Relaxed structures: SiO2

Films of SiO2 with (001) faces were cut to different thicknesses. Each has the bulk's composition, and bare surfaces. The in-plane lattice was held at the bulk's, and all atoms relaxed.

The (001) surface of SiO2 (P42/mnm), 12.1 Å film, relaxed in PBE:
27
Lattice="4.2362 0 0 0 4.2362 0 0 0 23.7739" pbc="T T F"
O 1.157 1.157 6.375
O 3.08 3.08 6.375
Si 0 0 6.732
Si 2.118 2.118 7.666
O 3.376 0.861 7.884
O 0.861 3.376 7.884
O 1.291 1.291 9.169
O 2.945 2.945 9.169
Si 0 0 9.263
Si 2.118 2.118 10.51
O 3.415 0.821 10.553
O 0.821 3.415 10.553
Si 0 0 11.887
O 1.301 1.301 11.887
O 2.936 2.936 11.887
O 3.415 0.821 13.221
O 0.821 3.415 13.221
Si 2.118 2.118 13.264
Si 0 0 14.511
O 1.291 1.291 14.605
O 2.945 2.945 14.605
O 3.376 0.861 15.89
O 0.861 3.376 15.89
Si 2.118 2.118 16.108
Si 0 0 17.042
O 1.157 1.157 17.399
O 3.08 3.08 17.399

The (001) surface of SiO2 (P42/mnm), 16.2 Å film, relaxed in PBE:
36
Lattice="4.2362 0 0 0 4.2362 0 0 0 27.8141" pbc="T T F"
O 1.156 1.156 6.377
O 3.08 3.08 6.377
Si 0 0 6.738
Si 2.118 2.118 7.662
O 3.375 0.861 7.888
O 0.861 3.375 7.888
O 1.291 1.291 9.168
O 2.945 2.945 9.168
Si 0 0 9.273
Si 2.118 2.118 10.499
O 3.415 0.821 10.561
O 0.821 3.415 10.561
Si 0 0 11.914
O 1.3 1.3 11.878
O 2.936 2.936 11.878
O 3.418 0.818 13.242
Si 2.118 2.118 13.217
O 0.818 3.418 13.242
Si 0 0 14.597
O 1.3 1.3 14.572
O 2.936 2.936 14.572
O 3.418 0.818 15.936
Si 2.118 2.118 15.9
O 0.818 3.418 15.936
Si 0 0 17.315
O 1.297 1.297 17.253
O 2.939 2.939 17.253
Si 2.118 2.118 18.541
O 3.409 0.827 18.646
O 0.827 3.409 18.646
O 1.257 1.257 19.926
O 2.979 2.979 19.926
Si 0 0 20.152
Si 2.118 2.118 21.076
O 3.275 0.962 21.437
O 0.962 3.275 21.437
